Relaxed structures: GaTe

Hydrostatic pressure was applied to GaTe. The atoms and the lattice relaxed at each pressure.

GaTe (P63/mmc), relaxed in r2SCAN+D3(BJ) (VASP):
{"group": "P6_3/mmc", "cell": {"a": 4.068, "c": 16.976}, "sites": [["Ga", "4f", "1/3", "2/3", 0.1786], ["Te", "4f", "1/3", "2/3", 0.6044]]}

GaTe (P63/mmc), relaxed in LDA (SIESTA):
{"group": "P6_3/mmc", "cell": {"a": 4.049, "c": 16.483}, "sites": [["Ga", "4f", "1/3", "2/3", 0.1769], ["Te", "4f", "1/3", "2/3", 0.5996]]}

GaTe (P63/mmc), at 2 GPa, relaxed in r2SCAN+D3(BJ) (VASP):
{"group": "P6_3/mmc", "cell": {"a": 4.011, "c": 16.348}, "sites": [["Ga", "4f", "1/3", "2/3", 0.1766], ["Te", "4f", "1/3", "2/3", 0.5992]]}

GaTe (P63/mmc), at 2 GPa, relaxed in rev-vdW-DF2 (VASP):
{"group": "P6_3/mmc", "cell": {"a": 4.039, "c": 16.284}, "sites": [["Ga", "4f", "1/3", "2/3", 0.1756], ["Te", "4f", "1/3", "2/3", 0.5962]]}

GaTe (P63/mmc), at 2 GPa, relaxed in LDA (SIESTA):
{"group": "P6_3/mmc", "cell": {"a": 3.994, "c": 16.025}, "sites": [["Ga", "4f", "1/3", "2/3", 0.1755], ["Te", "4f", "1/3", "2/3", 0.5954]]}

GaTe (P63/mmc), at 4 GPa, relaxed in r2SCAN+D3(BJ) (VASP):
{"group": "P6_3/mmc", "cell": {"a": 3.963, "c": 16.03}, "sites": [["Ga", "4f", "1/3", "2/3", 0.1758], ["Te", "4f", "1/3", "2/3", 0.5964]]}

GaTe (P63/mmc), at 4 GPa, relaxed in rev-vdW-DF2 (VASP):
{"group": "P6_3/mmc", "cell": {"a": 3.984, "c": 15.976}, "sites": [["Ga", "4f", "1/3", "2/3", 0.1749], ["Te", "4f", "1/3", "2/3", 0.5934]]}

GaTe (P63/mmc), at 4 GPa, relaxed in LDA (SIESTA):
{"group": "P6_3/mmc", "cell": {"a": 3.947, "c": 15.773}, "sites": [["Ga", "4f", "1/3", "2/3", 0.1749], ["Te", "4f", "1/3", "2/3", 0.5931]]}

GaTe (P63/mmc), at 6 GPa, relaxed in r2SCAN+D3(BJ) (VASP):
{"group": "P6_3/mmc", "cell": {"a": 3.922, "c": 15.792}, "sites": [["Ga", "4f", "1/3", "2/3", 0.1753], ["Te", "4f", "1/3", "2/3", 0.5944]]}

GaTe (P63/mmc), at 6 GPa, relaxed in rev-vdW-DF2 (VASP):
{"group": "P6_3/mmc", "cell": {"a": 3.938, "c": 15.769}, "sites": [["Ga", "4f", "1/3", "2/3", 0.1745], ["Te", "4f", "1/3", "2/3", 0.5915]]}

GaTe (P63/mmc), at 6 GPa, relaxed in LDA (SIESTA):
{"group": "P6_3/mmc", "cell": {"a": 3.904, "c": 15.594}, "sites": [["Ga", "4f", "1/3", "2/3", 0.1747], ["Te", "4f", "1/3", "2/3", 0.5915]]}

GaTe (P63/mmc), at 8 GPa, relaxed in r2SCAN+D3(BJ) (VASP):
{"group": "P6_3/mmc", "cell": {"a": 3.884, "c": 15.624}, "sites": [["Ga", "4f", "1/3", "2/3", 0.175], ["Te", "4f", "1/3", "2/3", 0.5929]]}

GaTe (P63/mmc), at 8 GPa, relaxed in rev-vdW-DF2 (VASP):
{"group": "P6_3/mmc", "cell": {"a": 3.896, "c": 15.611}, "sites": [["Ga", "4f", "1/3", "2/3", 0.1744], ["Te", "4f", "1/3", "2/3", 0.59]]}

GaTe (P63/mmc), at 8 GPa, relaxed in LDA (SIESTA):
{"group": "P6_3/mmc", "cell": {"a": 3.865, "c": 15.457}, "sites": [["Ga", "4f", "1/3", "2/3", 0.1745], ["Te", "4f", "1/3", "2/3", 0.5901]]}
